Relaxed structures: C10H8N2O2S

In C10H8N2O2S, every S atom was replaced by Se or Te. Each began in the structure of C10H8N2O2S, and the atoms and the lattice relaxed within its symmetry.

C10H8N2O2S (P-1), relaxed in rVV10 (our DFT code) (doubtful):
{"group": "P-1", "cell": {"a": 4.545, "b": 6.882, "c": 15.328, "alpha": 95.43, "beta": 95.85, "gamma": 98.0}, "sites": [["C", "2i", 0.0526, 0.0517, 0.2616], ["C", "2i", 0.0724, 0.6511, 0.32], ["C", "2i", 0.1453, 0.3144, 0.7553], ["C", "2i", 0.1585, 0.1239, 0.7811], ["C", "2i", 0.1972, 0.0372, 0.3502], ["C", "2i", 0.2038, 0.7753, 0.0294], ["C", "2i", 0.3441, 0.4733, 0.8015], ["C", "2i", 0.3697, 0.0967, 0.8507], ["C", "2i", 0.4307, 0.7449, 0.1036], ["C", "2i", 0.4479, 0.5556, 0.1292], ["H", "2i", 0.0059, 0.5084, 0.3442], ["H", "2i", 0.0219, 0.2916, 0.9601], ["H", "2i", 0.2009, 0.9328, 0.0239], ["H", "2i", 0.2516, 0.7058, 0.9657], ["H", "2i", 0.2907, 0.4292, 0.0966], ["H", "2i", 0.3039, 0.6583, 0.3041], ["H", "2i", 0.3376, 0.6211, 0.7825], ["H", "2i", 0.3753, 0.9475, 0.8684], ["N", "2i", 0.3999, 0.1852, 0.3866], ["N", "2i", 0.4205, 0.6861, 0.5849], ["O", "2i", 0.1053, 0.2038, 0.2245], ["O", "2i", 0.2226, 0.1564, 0.5641], ["S", "2i", 0.0964, 0.8368, 0.4162]]}

C10H8N2O2S (P-1), relaxed in r2SCAN+D3(BJ) (GPAW):
{"group": "P-1", "cell": {"a": 4.561, "b": 6.863, "c": 15.007, "alpha": 95.22, "beta": 95.41, "gamma": 98.43}, "sites": [["C", "2i", 0.0516, 0.0525, 0.2605], ["C", "2i", 0.0797, 0.6548, 0.3192], ["C", "2i", 0.1404, 0.3131, 0.7561], ["C", "2i", 0.1587, 0.1233, 0.7816], ["C", "2i", 0.1968, 0.0372, 0.3497], ["C", "2i", 0.1999, 0.773, 0.0307], ["C", "2i", 0.3366, 0.4728, 0.8021], ["C", "2i", 0.3725, 0.0967, 0.8504], ["C", "2i", 0.4301, 0.7441, 0.1041], ["C", "2i", 0.453, 0.5551, 0.1291], ["H", "2i", 0.0185, 0.5111, 0.3435], ["H", "2i", 0.022, 0.2928, 0.9557], ["H", "2i", 0.1986, 0.9298, 0.0245], ["H", "2i", 0.24, 0.7014, 0.9659], ["H", "2i", 0.2982, 0.4281, 0.0965], ["H", "2i", 0.3085, 0.6662, 0.3018], ["H", "2i", 0.3256, 0.6202, 0.7833], ["H", "2i", 0.3818, 0.9478, 0.8678], ["N", "2i", 0.3962, 0.1866, 0.3855], ["N", "2i", 0.429, 0.6833, 0.5874], ["O", "2i", 0.1023, 0.2039, 0.2226], ["O", "2i", 0.2147, 0.1596, 0.5634], ["S", "2i", 0.1, 0.8376, 0.4161]]}

C10H8N2O2S (P-1), relaxed in HSE06+D3(BJ) (our DFT code):
{"group": "P-1", "cell": {"a": 4.584, "b": 6.994, "c": 15.325, "alpha": 95.59, "beta": 96.04, "gamma": 98.49}, "sites": [["C", "2i", 0.0451, 0.0492, 0.263], ["C", "2i", 0.0683, 0.659, 0.3198], ["C", "2i", 0.1486, 0.3093, 0.7549], ["C", "2i", 0.1626, 0.1241, 0.7803], ["C", "2i", 0.1884, 0.0325, 0.3505], ["C", "2i", 0.2067, 0.7731, 0.0315], ["C", "2i", 0.3444, 0.4659, 0.8009], ["C", "2i", 0.3709, 0.0988, 0.8494], ["C", "2i", 0.4319, 0.7454, 0.1051], ["C", "2i", 0.4496, 0.5609, 0.1305], ["H", "2i", 0.0036, 0.5188, 0.3434], ["H", "2i", 0.0159, 0.2901, 0.9568], ["H", "2i", 0.2073, 0.9268, 0.0252], ["H", "2i", 0.2492, 0.702, 0.9685], ["H", "2i", 0.2947, 0.4363, 0.0977], ["H", "2i", 0.295, 0.6663, 0.303], ["H", "2i", 0.3368, 0.6104, 0.7823], ["H", "2i", 0.376, 0.953, 0.8668], ["N", "2i", 0.3875, 0.1798, 0.3867], ["N", "2i", 0.4399, 0.6932, 0.5862], ["O", "2i", 0.094, 0.1982, 0.2277], ["O", "2i", 0.2136, 0.1585, 0.5644], ["S", "2i", 0.0948, 0.8387, 0.4142]]}

C10H8N2O2Se (P-1), relaxed in r2SCAN+D3(BJ) (GPAW):
{"group": "P-1", "cell": {"a": 4.538, "b": 6.984, "c": 15.087, "alpha": 95.57, "beta": 95.34, "gamma": 99.5}, "sites": [["C", "2i", 0.0622, 0.0604, 0.2577], ["C", "2i", 0.0992, 0.6606, 0.3118], ["C", "2i", 0.1268, 0.3051, 0.76], ["C", "2i", 0.1474, 0.1178, 0.7836], ["C", "2i", 0.2019, 0.774, 0.0301], ["C", "2i", 0.2148, 0.0564, 0.3466], ["C", "2i", 0.3259, 0.464, 0.8066], ["C", "2i", 0.3656, 0.0943, 0.8514], ["C", "2i", 0.4353, 0.7473, 0.1025], ["C", "2i", 0.4597, 0.5613, 0.1258], ["H", "2i", 0.0204, 0.298, 0.9576], ["H", "2i", 0.0461, 0.5147, 0.3321], ["H", "2i", 0.1954, 0.9282, 0.0263], ["H", "2i", 0.2451, 0.7092, 0.9647], ["H", "2i", 0.3037, 0.4347, 0.0927], ["H", "2i", 0.3124, 0.6094, 0.7893], ["H", "2i", 0.3299, 0.6849, 0.2948], ["H", "2i", 0.3768, 0.9476, 0.8674], ["N", "2i", 0.4105, 0.2089, 0.3808], ["N", "2i", 0.4161, 0.6596, 0.5908], ["O", "2i", 0.1064, 0.2084, 0.219], ["O", "2i", 0.2326, 0.1544, 0.5629], ["Se", "2i", 0.1269, 0.8453, 0.4209]]}

C10H8N2O2Se (P-1), relaxed in HSE06+D3(BJ) (our DFT code):
{"group": "P-1", "cell": {"a": 4.565, "b": 7.072, "c": 15.316, "alpha": 95.78, "beta": 96.07, "gamma": 98.69}, "sites": [["C", "2i", 0.0539, 0.0517, 0.2591], ["C", "2i", 0.0852, 0.6589, 0.3154], ["C", "2i", 0.1371, 0.3067, 0.7569], ["C", "2i", 0.1536, 0.1235, 0.7821], ["C", "2i", 0.2035, 0.048, 0.3473], ["C", "2i", 0.2063, 0.7711, 0.0309], ["C", "2i", 0.3356, 0.4623, 0.8027], ["C", "2i", 0.3665, 0.1004, 0.8506], ["C", "2i", 0.4345, 0.7446, 0.1041], ["C", "2i", 0.4543, 0.5625, 0.1293], ["H", "2i", 0.0156, 0.2971, 0.9584], ["H", "2i", 0.0263, 0.5175, 0.3367], ["H", "2i", 0.2005, 0.9231, 0.0264], ["H", "2i", 0.2526, 0.7056, 0.9672], ["H", "2i", 0.2985, 0.4383, 0.0969], ["H", "2i", 0.3127, 0.6736, 0.2982], ["H", "2i", 0.3254, 0.6051, 0.7845], ["H", "2i", 0.3735, 0.9565, 0.868], ["N", "2i", 0.3959, 0.1994, 0.3807], ["N", "2i", 0.4364, 0.6706, 0.5924], ["O", "2i", 0.0971, 0.1957, 0.2211], ["O", "2i", 0.229, 0.152, 0.5613], ["Se", "2i", 0.1221, 0.845, 0.4207]]}

C10H8N2O2Te (P-1), relaxed in r2SCAN+D3(BJ) (GPAW) (doubtful: it relaxed to a cell whose proportions differ from the given one's by over 8%):
{"group": "P-1", "cell": {"a": 4.961, "b": 6.366, "c": 15.383, "alpha": 78.33, "beta": 82.69, "gamma": 89.34}, "sites": [["C", "2i", 0.0155, 0.4369, 0.3133], ["C", "2i", 0.0304, 0.983, 0.7529], ["C", "2i", 0.1778, 0.9918, 0.6629], ["C", "2i", 0.1886, 0.1794, 0.2126], ["C", "2i", 0.213, 0.7763, 0.9722], ["C", "2i", 0.2153, 0.3693, 0.2445], ["C", "2i", 0.3754, 0.1361, 0.1424], ["C", "2i", 0.3831, 0.5385, 0.8647], ["C", "2i", 0.4096, 0.7256, 0.8974], ["C", "2i", 0.4322, 0.5077, 0.2042], ["H", "2i", 0.0046, 0.7427, 0.9628], ["H", "2i", 0.0922, 0.5727, 0.3364], ["H", "2i", 0.1746, 0.5158, 0.7136], ["H", "2i", 0.2163, 0.4268, 0.893], ["H", "2i", 0.2276, 0.9449, 0.9757], ["H", "2i", 0.2512, 0.6796, 0.0367], ["H", "2i", 0.3488, 0.988, 0.1199], ["H", "2i", 0.4545, 0.6574, 0.226], ["N", "2i", 0.3561, 0.1466, 0.6362], ["N", "2i", 0.4904, 0.7182, 0.3869], ["O", "2i", 0.084, 0.1163, 0.7962], ["O", "2i", 0.2158, 0.127, 0.4625], ["Te", "2i", 0.128, 0.7987, 0.5692]]}

C10H8N2O2Te (P-1), relaxed in HSE06+D3(BJ) (our DFT code):
{"group": "P-1", "cell": {"a": 4.884, "b": 6.588, "c": 15.664, "alpha": 101.73, "beta": 97.04, "gamma": 91.4}, "sites": [["C", "2i", 0.0183, 0.4172, 0.6882], ["C", "2i", 0.0382, 0.9969, 0.253], ["C", "2i", 0.1816, 0.0041, 0.3414], ["C", "2i", 0.183, 0.1657, 0.7847], ["C", "2i", 0.2145, 0.3524, 0.7563], ["C", "2i", 0.2236, 0.7868, 0.0298], ["C", "2i", 0.3666, 0.1241, 0.8539], ["C", "2i", 0.3852, 0.5547, 0.1332], ["C", "2i", 0.4166, 0.7388, 0.1039], ["C", "2i", 0.4336, 0.4897, 0.7988], ["H", "2i", 0.0108, 0.7439, 0.0356], ["H", "2i", 0.1029, 0.5505, 0.6673], ["H", "2i", 0.1752, 0.5391, 0.2865], ["H", "2i", 0.2157, 0.4441, 0.1031], ["H", "2i", 0.236, 0.9516, 0.0293], ["H", "2i", 0.2712, 0.7008, 0.9665], ["H", "2i", 0.3357, 0.978, 0.8736], ["H", "2i", 0.462, 0.6361, 0.779], ["N", "2i", 0.3613, 0.1593, 0.3695], ["N", "2i", 0.4856, 0.7062, 0.6073], ["O", "2i", 0.0958, 0.1299, 0.213], ["O", "2i", 0.2236, 0.1251, 0.5399], ["Te", "2i", 0.1236, 0.8087, 0.4289]]}
